MnGe2I6 (C2/m)

This crystal was derived from MgGe2I6 (C2/m) by replacing Mg by Mn.

Our DFT code relaxed the cell in r2SCAN+rVV10, with our DFT code's soft PAW datasets, plane waves to 500 eV, Gaussian smearing of 0.02 eV. That geometry also served for the hybrid HSE06 (VASP). A copy was also relaxed with rVV10 (our DFT code).

Computing times, on virtual CPUs of a shared AMD EPYC server
Method | k-points | One run
r2SCAN+rVV10 (our DFT code) | 6×3×6 | 2.4 min on 2 CPUs
rVV10 (our DFT code) | 6×3×6 | 92 s on 2 CPUs
mBJ (VASP) | 6×3×6 | not given
SCAN+rVV10 (VASP) | 6×3×6 | not given
HISS (our DFT code) | 3×2×3 | 1.8 min on 2 CPUs
HSE06 (VASP) | 3×2×3 | not given
PBEsol+DMFT (w2dynamics) | 8×4×8 | not given
One run is the wall time to compute the 9-atom cell from scratch, at fixed geometry with those k-points, plus any analysis of its bands, orbitals and charges, which differs between methods. DMFT's k-points and times are for primitive cells, which can have fewer atoms, and one run covers its bands and all the iterations of its loop.

Spin-orbit coupling is left out of the properties listed below, though the crystal holds I. The formation energy's elemental references include the I2 molecule and antiferromagnetic fcc Mn. Bulk MnGe2I6 was computed with parallel spins. At its relaxed geometry under rVV10, the lower of two antiparallel starts ends within 15 meV per magnetic atom, so the true order is left open.

The crystal is monoclinic (C2/m). Its primitive cell in extended XYZ format, in Å:
9
Lattice="0 4.1835 0 -2.32 0 8.1286 9.1583 -2.0917 0.3691" pbc="T T T"
Mn 0 0 0
Ge 4.562 0 5.659
Ge 2.277 2.092 2.838
I 2.801 0 0.762
I 4.037 2.092 7.736
I 1.658 0 4.884
I 5.18 2.092 3.614
I -1.753 2.092 6.177
I 8.591 0 2.32

Property | r2SCAN+rVV10 | HSE06 | rVV10
Band gap (eV) | 2.21 | 2.93 | 1.35
Formation energy (eV/atom) | −0.753 | n/a | −0.721
Spin moment per atom (μB) | 0.56 | 0.56 | 0.56
Volume per atom (Å³) | 35.00 | n/a | 35.71
Bulk modulus (GPa) | n/a | n/a | 20
Harmonic-mean electron mass (m_e) | 1.319 | n/a | n/a

In r2SCAN+rVV10 the valence edge is mainly I p and Ge s; the conduction edge is mainly Mn d. Dynamical mean-field theory (PBEsol+DMFT in w2dynamics; U = 6.8 eV and J = 0.76 eV on Mn d; a static U of 3 eV on I p) describes the paramagnet at 600 K. Such results depend on U and J, and a gap is typically 0.6 eV off. The paramagnet is an insulator, whose states are 10% Mn d just below the gap and 0% just above. It has a gap of about 2.7 eV and unscreened d moments of up to 4.9 μB.

At 0 K, r2SCAN+rVV10 finds no imaginary vibration at the zone centre.